Orthorhombic Pd2Ni3GeSi3 from first principles

The starting structure is that of PdNiSi (P-62m), with 1/3 of the Pd replaced by Ge in one ordered arrangement.

How was it computed?
VASP relaxed the cell in r2SCAN, with PBE PAW potentials (Si, Ni, Ge_d, Pd), a 500 eV cutoff, Gaussian smearing of 0.1 eV. A copy was also relaxed with PBEsol (VASP) and the machine-learned potential PET-OMat-S.

Computing times, on virtual CPUs of a shared Intel Xeon server
Method | k-points | One run
r2SCAN (VASP) | 8×6×6 | 3.1 min on 6 CPUs
PBEsol (VASP) | 8×6×6 | 2.8 min on 1 CPU
LAK (VASP) | 8×6×6 | 5.5 min on 4 CPUs
PET-OMat-S | n/a | under 1 s on 1 CPU
One run is the wall time to compute the 9-atom cell from scratch, at fixed geometry with those k-points, plus any analysis of its bands, orbitals and charges, which differs between methods.

The properties listed below are for a state with no moment on Ni. Optical values are for the mean permittivity over polarisations, from direct transitions, broadened by 0.1 eV or more, and lack excitons, local fields and phonons. They have a k-mesh of their own (14×10×10), which can leave them a few per cent off. Free electrons have Gaussian fillings of 0.2 eV here, and an assumed damping of 0.1 eV. In tests on known metals, the reflectance of orange or red light was typically 5 points off, but up to 30 in coloured ones such as copper and gold. In tests on known crystals, the index and extinction at 193 nm were typically 0.1 off, and at times 0.6. The k-mesh alone can make changes of about 3% in the density of states, so its trend here is hardly resolved.

Where are the atoms?
The crystal is orthorhombic (Amm2). Its primitive cell in fractional coordinates:
a, b, c = 3.581, 6.183, 6.183 Å; α, β, γ = 121.8°, 90°, 90°
Si 0 0.6834 0.3315
Si 0 0.3315 0.6834
Si 0.5 0.9833 0.9833
Ni 0 0.0049 0.2447
Ni 0 0.7299 0.7299
Ni 0 0.2447 0.0049
Ge 0.5 0.4089 0.4089
Pd 0.5 0.0132 0.6003
Pd 0.5 0.6003 0.0132

What is known of its stability?
At 0 K, PET-OMat-S finds no imaginary vibration in a supercell of 18 atoms.

What does the calculation predict?
Property | r2SCAN | PBEsol | PET-OMat-S
Formation energy (eV/atom) | −0.338 | −0.458 | −0.385
Volume per atom (Å³) | 12.93 | 12.80 | 13.21
Reflectance at 589 nm (%) | 59.7 | 59.4 | n/a
Refractive index at 589 nm | 2.88 | 2.81 | n/a
Extinction coefficient at 193 nm | 2.25 | 2.29 | n/a
Bulk modulus (GPa) | n/a | n/a | 154

It has no band gap in r2SCAN. VdW-DF2 in the program VASP disagrees on the volume per atom, giving 14.55 Å³.